Relaxed structures: InBiTe2

In InBiTe2, a fraction x of the Te atoms was replaced by Se. Every composition used one cell of 12 atoms with 6 of these sites, and the atoms and the lattice relaxed.

InBiTe2 (Cm), relaxed in PBEsol (our DFT code):
{"group": "Cm", "cell": {"a": 7.574, "b": 4.382, "c": 8.374, "beta": 107.63}, "sites": [["Bi", "2a", 0.0001, 0, 0.0005], ["In", "2a", 0.3316, 0.5, 0.4927], ["Te", "2a", 0.0882, 0.5, 0.7674], ["Te", "2a", 0.4121, 0, 0.2351]]}

InBiTe2 (Cm), relaxed in GAM (VASP):
{"group": "Cm", "cell": {"a": 8.046, "b": 4.644, "c": 9.212, "beta": 107.04}, "sites": [["Bi", "2a", 0.0001, 0, 0.9997], ["In", "2a", 0.1812, 0, 0.546], ["Te", "2a", 0.0894, 0.5, 0.7687], ["Te", "2a", 0.3974, 0, 0.1899]]}

InBiTe2 (Cm), relaxed in r2SCAN (our DFT code):
{"group": "Cm", "cell": {"a": 7.72, "b": 4.457, "c": 8.663, "beta": 107.35}, "sites": [["Bi", "2a", 0.4998, 0.5, 0.9995], ["In", "2a", 0.3238, 0.5, 0.4703], ["Te", "2a", 0.0959, 0.5, 0.7892], ["Te", "2a", 0.4124, 0, 0.2368]]}

InBiTe2 (Cm), relaxed in HSE06 (VASP):
{"group": "Cm", "cell": {"a": 7.698, "b": 4.44, "c": 8.614, "beta": 107.23}, "sites": [["Bi", "2a", 0.4995, 0.5, 0.0001], ["In", "2a", 0.1753, 0, 0.5219], ["Te", "2a", 0.0899, 0.5, 0.769], ["Te", "2a", 0.4034, 0, 0.2133]]}

In3Bi3Te5Se (Cm), relaxed in HSE06 (VASP):
{"group": "Cm", "cell": {"a": 7.623, "b": 13.181, "c": 8.569, "beta": 107.22}, "sites": [["Bi", "2a", 0.3438, 0, 0.0048], ["Bi", "4b", 0.3297, 0.3372, 0.0046], ["In", "2a", 0.0149, 0.5, 0.519], ["In", "4b", 0.0018, 0.1632, 0.5144], ["Se", "2a", 0.232, 0.5, 0.1925], ["Te", "2a", 0.4305, 0.5, 0.7772], ["Te", "4b", 0.239, 0.1663, 0.2218], ["Te", "4b", 0.4211, 0.1682, 0.7688]]}

In3Bi3Te2Se4 (P1), relaxed in GAM (VASP):
12
Lattice="-0.003 7.707 0.0129 -6.6708 3.8561 0.0319 -2.2535 1.2988 8.6424" pbc="T T T"
Bi -2.177 3.801 0.037
Bi -0.023 7.681 0.023
Bi -4.47 7.789 0.033
Se -4.453 2.603 1.883
Se -6.67 6.418 1.964
Te -2.247 6.408 2.169
In -2.241 1.503 3.861
In -4.637 5.006 3.891
In -6.453 8.897 3.886
Te -6.695 6.457 6.945
Se -2.283 6.459 7.162
Se -4.499 10.273 7.179

In3Bi3Te2Se4 (P1), relaxed in r2SCAN (our DFT code):
12
Lattice="-0.0027 7.3929 0.0007 -6.405 3.6987 0.0107 -2.1465 1.2334 8.2195" pbc="T T T"
Bi -2.084 3.656 0.011
Bi -0.033 7.369 0.006
Bi -4.293 7.458 0.012
Se -4.276 2.491 1.805
Se -6.391 6.152 1.903
Te -2.155 6.151 2.119
In -2.177 1.483 3.744
In -4.467 4.766 3.763
In -6.163 8.544 3.753
Te -6.401 6.167 6.456
Se -2.166 6.176 6.677
Se -4.297 9.839 6.695

In3Bi3Te2Se4 (P1), relaxed in HSE06 (VASP):
12
Lattice="-0.0081 7.3643 -0.0083 -6.3885 3.6892 -0.0096 -2.1214 1.2206 8.2696" pbc="T T T"
Bi -2.074 3.635 0.006
Bi -0.03 7.337 0.002
Bi -4.282 7.427 0.001
Se -4.268 2.481 1.762
Se -6.373 6.135 1.861
Te -2.155 6.135 2.095
In -2.18 1.5 3.768
In -4.466 4.739 3.771
In -6.157 8.521 3.755
Te -6.35 6.129 6.5
Se -2.135 6.139 6.739
Se -4.263 9.79 6.744

In3Bi3TeSe5 (Cm), relaxed in r2SCAN (our DFT code):
{"group": "Cm", "cell": {"a": 7.328, "b": 12.685, "c": 8.419, "beta": 106.92}, "sites": [["Bi", "2a", 0.3276, 0, 0.9948], ["Bi", "4b", 0.3337, 0.3328, 0.9949], ["In", "2a", 0.19, 0, 0.465], ["In", "4b", 0.1378, 0.3159, 0.4649], ["Se", "2a", 0.4302, 0.5, 0.7996], ["Se", "4b", 0.241, 0.1666, 0.2227], ["Se", "4b", 0.4353, 0.1655, 0.8027], ["Te", "2a", 0.2522, 0.5, 0.2573]]}

In3Bi3TeSe5 (Cm), relaxed in HSE06 (VASP):
{"group": "Cm", "cell": {"a": 7.311, "b": 12.639, "c": 8.433, "beta": 106.44}, "sites": [["Bi", "2a", 0.3379, 0, 0.0044], ["Bi", "4b", 0.3311, 0.3326, 0.0047], ["In", "2a", 0.4804, 0, 0.5338], ["In", "4b", 0.0315, 0.185, 0.5339], ["Se", "2a", 0.233, 0.5, 0.1981], ["Se", "4b", 0.2274, 0.1657, 0.1953], ["Se", "4b", 0.4278, 0.1662, 0.7816], ["Te", "2a", 0.4172, 0.5, 0.7458]]}

InBiSe2 (Cm), relaxed in PBEsol (our DFT code):
{"group": "Cm", "cell": {"a": 7.174, "b": 4.143, "c": 7.973, "beta": 107.53}, "sites": [["Bi", "2a", 0.0003, 0, 0.001], ["In", "2a", 0.1715, 0, 0.5165], ["Se", "2a", 0.0887, 0.5, 0.766], ["Se", "2a", 0.4076, 0, 0.2209]]}

InBiSe2 (Cm), relaxed in r2SCAN (our DFT code):
{"group": "Cm", "cell": {"a": 7.255, "b": 4.189, "c": 8.339, "beta": 106.9}, "sites": [["Bi", "2a", 0.4997, 0.5, 0.9991], ["In", "2a", 0.3207, 0.5, 0.4613], ["Se", "2a", 0.1002, 0.5, 0.8013], ["Se", "2a", 0.4113, 0, 0.234]]}
